Relaxed structures: Mg2GaAl3O8

Biaxial strain was applied to Mg2GaAl3O8 in the (100) plane. Positive strain is tensile. Indices refer to the conventional cell of the ordered crystal (C2/m). The atoms and the rest of the lattice relaxed, so that the only stress is the imposed one.

Mg2GaAl3O8 (C2/m), -0.8% biaxial strain in the (100) plane, relaxed in PBE (VASP):
{"group": "C2/m", "cell": {"a": 10.026, "b": 5.711, "c": 5.795, "beta": 124.9}, "sites": [["Al", "2d", 0, 0.5, 0.5], ["Al", "4i", 0.1348, 0, 0.3863], ["Ga", "2b", 0, 0.5, 0], ["Mg", "4e", 0.25, 0.25, 0], ["O", "4i", 0.2346, 0.5, 0.7336], ["O", "4i", 0.24, 0.5, 0.237], ["O", "8j", 0.0021, 0.2594, 0.2603]]}

Mg2GaAl3O8 (C2/m), -1.6% biaxial strain in the (100) plane, relaxed in PBE (VASP):
{"group": "C2/m", "cell": {"a": 10.048, "b": 5.665, "c": 5.749, "beta": 124.49}, "sites": [["Al", "2d", 0, 0.5, 0.5], ["Al", "4i", 0.1349, 0, 0.3864], ["Ga", "2b", 0, 0.5, 0], ["Mg", "4e", 0.25, 0.25, 0], ["O", "4i", 0.2336, 0.5, 0.7317], ["O", "4i", 0.239, 0.5, 0.237], ["O", "8j", 0.0012, 0.2583, 0.2593]]}

Mg2GaAl3O8 (C2/m), -2.4% biaxial strain in the (100) plane, relaxed in PBE (VASP):
{"group": "C2/m", "cell": {"a": 10.071, "b": 5.619, "c": 5.702, "beta": 124.09}, "sites": [["Al", "2d", 0, 0.5, 0.5], ["Al", "4i", 0.1351, 0, 0.3864], ["Ga", "2b", 0, 0.5, 0], ["Mg", "4e", 0.25, 0.25, 0], ["O", "4i", 0.2326, 0.5, 0.7298], ["O", "4i", 0.238, 0.5, 0.237], ["O", "8j", 0.0003, 0.2572, 0.2583]]}

Mg2GaAl3O8 (C2/m), -2.4% biaxial strain in the (100) plane, other dimensions held, relaxed in PBE (VASP):
{"group": "C2/m", "cell": {"a": 9.926, "b": 5.619, "c": 5.702, "beta": 124.66}, "sites": [["Al", "2d", 0, 0.5, 0.5], ["Al", "4i", 0.1342, 0, 0.3854], ["Ga", "2b", 0, 0.5, 0], ["Mg", "4e", 0.25, 0.25, 0], ["O", "4i", 0.2343, 0.5, 0.7329], ["O", "4i", 0.2398, 0.5, 0.2374], ["O", "8j", 0.0009, 0.2584, 0.2591]]}
